Relaxed structures: La2ZrRh4Sb3

In La2ZrRh4Sb3, one Sb atom in 9 (5-fold site) was replaced by Pb or Bi. All runs used one cell of 30 atoms, in which the atoms and the lattice relaxed.

La2ZrRh4Sb3 (P-4m2), relaxed in r2SCAN:
{"group": "P-4m2", "cell": {"a": 4.399, "c": 11.194}, "sites": [["La", "2g", 0, 0.5, 0.739], ["Rh", "1c", 0.5, 0.5, 0.5], ["Rh", "1d", 0, 0, 0.5], ["Rh", "2g", 0, 0.5, 0.1358], ["Sb", "1b", 0.5, 0.5, 0], ["Sb", "2g", 0, 0.5, 0.3678], ["Zr", "1a", 0, 0, 0]]}

La2ZrRh4Sb3 (P-4m2), relaxed in HSE06:
{"group": "P-4m2", "cell": {"a": 4.355, "c": 11.243}, "sites": [["La", "2g", 0, 0.5, 0.7373], ["Rh", "1c", 0.5, 0.5, 0.5], ["Rh", "1d", 0, 0, 0.5], ["Rh", "2g", 0, 0.5, 0.1361], ["Sb", "1b", 0.5, 0.5, 0], ["Sb", "2g", 0, 0.5, 0.3667], ["Zr", "1a", 0, 0, 0]]}

La2ZrRh4Sb3 (started in P-4m2), relaxed in HISS:
{"group": "C222", "cell": {"a": 6.13, "b": 6.132, "c": 11.274}, "sites": [["La", "4k", 0.25, 0.25, 0.2635], ["Rh", "2c", 0, 0.5, 0.5], ["Rh", "2d", 0, 0, 0.5], ["Rh", "4k", 0.25, 0.25, 0.8635], ["Sb", "2b", 0, 0.5, 0], ["Sb", "4k", 0.25, 0.25, 0.6338], ["Zr", "2a", 0, 0, 0]]}

Pb substituting for Sb (5-fold site) in La2ZrRh4Sb3 (P-4m2), 1 in 9, relaxed in r2SCAN:
30
Lattice="4.4199 4.4037 0 -8.8421 4.406 0 0 0 11.1952" pbc="T T T"
Zr 0.006 0.007 0.02
Sb -2.227 2.2 0.015
Zr -0.007 4.398 0.02
Sb -6.616 6.611 0.015
Rh -6.621 4.401 1.515
Rh -2.222 4.409 1.515
Rh 2.21 4.404 1.528
La -4.419 2.204 2.914
La 0 2.202 2.929
La -4.423 6.606 2.914
Sb -6.623 4.397 4.112
Sb -2.22 4.414 4.112
Sb 2.21 4.404 4.122
Rh -0.012 4.464 5.545
Rh -4.411 8.75 5.545
Rh -2.272 2.215 5.554
Rh -4.421 4.405 5.606
Rh -6.571 6.596 5.554
Rh -2.211 6.607 5.602
Pb 0 2.202 7.058
Sb -4.415 6.611 7.075
Sb -0.008 6.603 7.075
La -6.614 4.398 8.294
La -2.228 4.413 8.294
La 2.21 4.404 8.32
Rh 0 2.202 9.748
Rh -4.421 6.616 9.675
Rh -0.002 6.599 9.675
Zr -4.421 4.405 11.188
Sb -2.211 6.607 11.193

Pb substituting for Sb (5-fold site) in La2ZrRh4Sb3 (P-4m2), 1 in 9, relaxed in PBEsol (doubtful: it relaxed to a cell whose proportions differ from the given one's by over 8%):
30
Lattice="4.3741 4.3572 0 -8.7509 4.3598 0 0 0 11.1308" pbc="T T T"
Sb -2.205 2.177 0.015
Zr -8.745 4.364 0.022
Zr -0.007 4.354 0.022
Sb -6.547 6.541 0.015
Rh -6.551 4.354 1.509
Rh -2.201 4.364 1.509
Rh 2.187 4.358 1.52
La -4.373 2.181 2.885
La 0 2.179 2.897
La -4.379 6.537 2.885
Sb -6.553 4.349 4.083
Sb -2.199 4.369 4.083
Sb 2.187 4.358 4.092
Rh -2.242 2.191 5.521
Rh -0.012 4.412 5.51
Rh -6.509 6.527 5.521
Rh -4.366 8.663 5.51
Rh -4.376 4.359 5.572
Rh -2.189 6.538 5.57
Pb 0 2.179 7.032
Sb -4.372 6.543 7.037
Sb -0.005 6.532 7.037
La -6.546 4.349 8.26
La -2.206 4.369 8.26
La 2.187 4.358 8.291
Rh -4.376 6.546 9.615
Rh -0.001 6.529 9.615
Rh 0 2.179 9.693
Zr -4.376 4.359 11.123
Sb -2.189 6.538 11.126

Pb substituting for Sb (5-fold site) in La2ZrRh4Sb3 (P-4m2), 1 in 9, relaxed in HSE06:
30
Lattice="4.3731 4.3494 0 -8.7475 4.3506 0 0 0 11.2822" pbc="T T T"
Sb -2.209 2.169 0.017
Zr -0.011 4.341 0.031
Zr -8.737 4.359 0.031
Sb -6.539 6.531 0.017
Rh -6.544 4.344 1.531
Rh 2.186 4.35 1.55
Rh -2.204 4.357 1.531
La -4.373 2.176 2.952
La 0 2.175 2.965
La -4.375 6.524 2.952
Sb -6.555 4.345 4.13
Sb 2.186 4.35 4.141
Sb -2.193 4.355 4.13
Rh -2.238 2.187 5.597
Rh -4.374 4.35 5.646
Rh -0.011 4.404 5.59
Rh -6.51 6.514 5.597
Rh -2.187 6.525 5.644
Rh -4.364 8.646 5.59
Pb 0 2.175 7.135
Sb -4.378 6.535 7.132
Sb 0.003 6.515 7.132
La -6.541 4.333 8.34
La -2.207 4.367 8.34
La 2.186 4.35 8.38
Rh -4.371 6.54 9.737
Rh -0.004 6.51 9.737
Rh 0 2.175 9.836
Zr -4.374 4.35 11.263
Sb -2.187 6.525 11.275

Bi substituting for Sb (5-fold site) in La2ZrRh4Sb3 (P-4m2), 1 in 9, relaxed in r2SCAN:
30
Lattice="4.4084 4.4079 0 -8.82 4.4112 0 0 0 11.2182" pbc="T T T"
Sb -2.22 2.204 0.014
Zr -8.813 4.408 0.02
Zr -0.008 4.412 0.02
Sb -6.601 6.616 0.014
Rh -6.604 4.404 1.519
Rh -2.217 4.416 1.519
Rh 2.204 4.408 1.528
La -4.408 2.205 2.932
La -0.001 2.204 2.922
La -4.413 6.616 2.932
Sb -6.605 4.403 4.117
Sb -2.216 4.417 4.117
Sb 2.204 4.408 4.119
Rh -2.248 2.212 5.565
Rh -4.411 4.41 5.613
Rh -0.01 4.457 5.555
Rh -6.573 6.608 5.565
Rh -2.206 6.614 5.615
Rh -4.403 8.771 5.555
Bi -0.001 2.204 7.111
Sb -4.416 6.618 7.091
Sb 0.003 6.61 7.091
La -6.594 4.383 8.303
La -2.227 4.437 8.303
La 2.204 4.408 8.334
Rh -4.411 6.619 9.691
Rh -0.002 6.609 9.691
Rh -0.001 2.204 9.777
Zr -4.411 4.41 11.21
Sb -2.206 6.614 11.211

Bi substituting for Sb (5-fold site) in La2ZrRh4Sb3 (P-4m2), 1 in 9, relaxed in PBEsol (doubtful: it relaxed to a cell whose proportions differ from the given one's by over 8%):
30
Lattice="4.3629 4.3614 0 -8.7292 4.3648 0 0 0 11.1508" pbc="T T T"
Sb -2.197 2.182 0.014
Zr -8.722 4.361 0.02
Zr -0.008 4.366 0.02
Sb -6.533 6.546 0.014
Rh -6.536 4.357 1.512
Rh -2.195 4.37 1.512
Rh 2.181 4.362 1.52
La -4.362 2.182 2.9
La -0.001 2.181 2.891
La -4.368 6.545 2.9
Sb -6.536 4.355 4.087
Sb -2.194 4.373 4.087
Sb 2.181 4.362 4.089
Rh -2.221 2.189 5.531
Rh -0.009 4.406 5.524
Rh -6.509 6.538 5.531
Rh -4.358 8.683 5.524
Rh -4.365 4.364 5.579
Rh -2.184 6.544 5.581
Bi -0.001 2.181 7.073
Sb -4.371 6.549 7.052
Sb 0.004 6.539 7.052
La -6.526 4.337 8.268
La -2.205 4.391 8.268
La 2.181 4.362 8.302
Rh -4.366 6.55 9.63
Rh -0.001 6.539 9.63
Rh -0.001 2.181 9.714
Zr -4.365 4.364 11.142
Sb -2.184 6.544 11.143

Bi substituting for Sb (5-fold site) in La2ZrRh4Sb3 (P-4m2), 1 in 9, relaxed in HSE06:
30
Lattice="4.3632 4.3649 0 -8.7288 4.3674 0 0 0 11.2652" pbc="T T T"
Sb -2.2 2.18 0.016
Zr -8.72 4.367 0.023
Zr -0.01 4.366 0.023
Sb -6.53 6.553 0.016
Rh -6.534 4.36 1.527
Rh -2.196 4.373 1.527
Rh 2.181 4.365 1.542
La 0 2.183 2.95
La -4.36 2.184 2.959
La -4.369 6.549 2.959
Sb -6.54 4.358 4.122
Sb -2.19 4.375 4.122
Sb 2.181 4.365 4.127
Rh -2.218 2.192 5.591
Rh -4.365 4.367 5.63
Rh -0.007 4.408 5.584
Rh -6.511 6.541 5.591
Rh -2.183 6.549 5.636
Rh -4.359 8.69 5.584
Sb 0.006 6.545 7.131
Sb -4.372 6.553 7.131
Bi 0 2.183 7.159
La -6.526 4.337 8.317
La -2.204 4.396 8.317
La 2.181 4.365 8.354
Rh -0.001 6.54 9.725
Rh -4.365 6.558 9.725
Rh 0 2.183 9.819
Zr -4.365 4.367 11.248
Sb -2.183 6.549 11.256

Bi substituting for Sb (5-fold site) in La2ZrRh4Sb3 (P-4m2), 1 in 9, relaxed in HISS:
30
Lattice="4.344 4.3464 0 -8.6897 4.348 0 0 0 11.2953" pbc="T T T"
Sb -2.191 2.171 0.017
Zr -8.68 4.346 0.023
Zr -0.01 4.349 0.023
Sb -6.499 6.524 0.017
Rh -6.504 4.341 1.537
Rh 2.172 4.347 1.549
Rh -2.186 4.354 1.537
La -4.342 2.176 2.979
La 0 2.173 2.962
La -4.349 6.519 2.979
Sb -6.512 4.339 4.129
Sb 2.172 4.347 4.129
Sb -2.178 4.356 4.129
Rh -2.206 2.18 5.605
Rh -4.345 4.347 5.645
Rh -0.005 4.385 5.603
Rh -6.485 6.515 5.605
Rh -4.341 8.656 5.603
Rh -2.173 6.521 5.652
Bi 0 2.173 7.19
Sb -4.355 6.526 7.152
Sb 0.008 6.515 7.152
La -6.496 4.316 8.327
La -2.194 4.379 8.327
La 2.172 4.347 8.366
Rh -4.345 6.529 9.745
Rh -0.001 6.513 9.745
Rh 0 2.173 9.844
Zr -4.345 4.347 11.278
Sb -2.173 6.521 11.285
